GdY2N3 (P-3m1)

The starting structure is that of YN (Fm-3m), with 1/3 of the Y replaced by Gd in one ordered arrangement.

Method
The geometry is from PBEsol (VASP, 520 eV cutoff) under symmetry constraints. Values from the machine-learned potential SevenNet-l3i5+D3(BJ) follow a separate relaxation.

Computing times, on virtual CPUs of a shared server
Method | k-points | One run
PBEsol (VASP) | 9×9×3 | 6.3 min on 4 CPUs
SevenNet-l3i5+D3(BJ) | n/a | under 1 s on 1 CPU
One run is the wall time to compute the 6-atom cell from scratch, at fixed geometry with those k-points, plus any analysis of its bands, orbitals and charges, which differs between methods.

PBEsol: Without U the 4f levels lie too near the Fermi level. The spins were started parallel, and another order may lie lower.

Structure
The crystal is trigonal (P-3m1). Its primitive cell in fractional coordinates:
a, b, c = 3.449, 3.449, 8.452 Å; α, β, γ = 90°, 90°, 120°
N 0.3333 0.6667 0.8308
N 0 0 0.5
N 0.6667 0.3333 0.1692
Y 0.6667 0.3333 0.6652
Y 0.3333 0.6667 0.3348
Gd 0 0 0

Gd has 6 N at 2.45 Å; Y has 6 N at 2.43 Å.

Properties
Property | Method and value
Formation energy (eV/atom) | PBEsol gives −1.842, SevenNet-l3i5+D3(BJ) gives −1.830
Spin moment per atom (μB) | PBEsol gives 1.17
Volume per atom (Å³) | PBEsol gives 14.51, SevenNet-l3i5+D3(BJ) gives 14.73
Bulk modulus (GPa) | SevenNet-l3i5+D3(BJ) gives 162

It has no band gap in PBEsol.

Stability
At 0 K, SevenNet-l3i5+D3(BJ) finds no imaginary vibration in a supercell of 24 atoms.